Cd8Se7Te (C2/m)

Cd8Se7Te was derived from Ge8Se7Te (C2/m; itself made from GeSe by substitution) by replacing Ge by Cd.

Method
The geometry is from r2SCAN (VASP, 500 eV cutoff) under symmetry constraints. Single-point runs followed with rev-vdW-DF2 (VASP). Values from PBEsol (GPAW) and the machine-learned potential PET-OMAD-S follow a separate relaxation.

Computing times, on virtual CPUs of a shared AMD EPYC server
Method | k-points | One run
r2SCAN (VASP) | 5×5×5 | not given
r2SCAN (GPAW) | 5×5×5 | 12 min on 8 CPUs
PBEsol (GPAW) | 5×5×5 | 4.5 min on 8 CPUs
rev-vdW-DF2 (VASP) | 5×5×5 | not given
r2SCAN+rVV10 (VASP) | 5×5×5 | not given
HSEsol (VASP) | 3×3×3 | not given
PET-OMAD-S | n/a | under 1 s on 1 CPU
One run is the wall time to compute the 16-atom cell from scratch, at fixed geometry with those k-points, plus any analysis of its bands, orbitals and charges, which differs between methods.

A machine-learned potential finds that this structure, once disturbed, distorts and gains at least 23 meV per atom. The density of states is a broadened average over interpolated bands, and can be 20% or more from the value at the Fermi level itself.

Structure
data_Cd8Se7Te
_symmetry_space_group_name_H-M 'C2/m'
_symmetry_Int_Tables_number 12
_cell_length_a 14.073
_cell_length_b 8.136
_cell_length_c 7.043
_cell_angle_alpha 90
_cell_angle_beta 109.5
_cell_angle_gamma 90
loop_
_atom_site_label
_atom_site_fract_x
_atom_site_fract_y
_atom_site_fract_z
Cd1 0.1272 0.2605 0.2545
Cd2 0.3759 0 0.2451
Cd3 0.1281 0 0.74
Se1 0 0.2544 0.5
Se2 0 0.5 0
Se3 0.2509 0 0.5004
Se4 0.25 0.25 0
Te1 0 0 0

Properties
Property | r2SCAN | PBEsol | PET-OMAD-S | rev-vdW-DF2
Formation energy (eV/atom) | −0.604 | −0.435 | −0.436 | n/a
Volume per atom (Å³) | 23.76 | 22.78 | 22.96 | n/a
Bulk modulus (GPa) | n/a | n/a | 63 | n/a
Density of states within 0.4 eV of E_F (states/eV per atom) | 0.25 | 0.32 | n/a | 0.35

It has no band gap in r2SCAN.

Stability
At 0 K, PET-OMAD-S finds no imaginary vibration in a supercell of 32 atoms.